Relaxed structures: Mo2PS2

Hydrostatic pressure was applied to Mo2PS2. The atoms and the lattice relaxed at each pressure.

Mo2PS2 (R-3m), unstable to distortion according to a learned potential, relaxed in PBE+D3(BJ) (VASP):
{"group": "R-3m", "cell": {"a": 3.123, "c": 27.902}, "sites": [["Mo", "6c", 0, 0, 0.398], ["P", "3a", 0, 0, 0], ["S", "6c", 0, 0, 0.2141]]}

Mo2PS2 (R-3m), at 1.5 GPa, relaxed in PBE+D3(BJ) (VASP):
{"group": "R-3m", "cell": {"a": 3.112, "c": 27.575}, "sites": [["Mo", "6c", 0, 0, 0.3989], ["P", "3a", 0, 0, 0], ["S", "6c", 0, 0, 0.2126]]}

Mo2PS2 (R-3m), at 3 GPa, relaxed in PBE+D3(BJ) (VASP):
{"group": "R-3m", "cell": {"a": 3.1, "c": 27.33}, "sites": [["Mo", "6c", 0, 0, 0.3995], ["P", "3a", 0, 0, 0], ["S", "6c", 0, 0, 0.2115]]}

Mo2PS2 (R-3m), at 4.5 GPa, relaxed in PBE+D3(BJ) (VASP):
{"group": "R-3m", "cell": {"a": 3.09, "c": 27.144}, "sites": [["Mo", "6c", 0, 0, 0.3999], ["P", "3a", 0, 0, 0], ["S", "6c", 0, 0, 0.2107]]}

Mo2PS2 (R-3m), at 6 GPa, relaxed in PBE+D3(BJ) (VASP):
{"group": "R-3m", "cell": {"a": 3.079, "c": 26.988}, "sites": [["Mo", "6c", 0, 0, 0.4003], ["P", "3a", 0, 0, 0], ["S", "6c", 0, 0, 0.21]]}
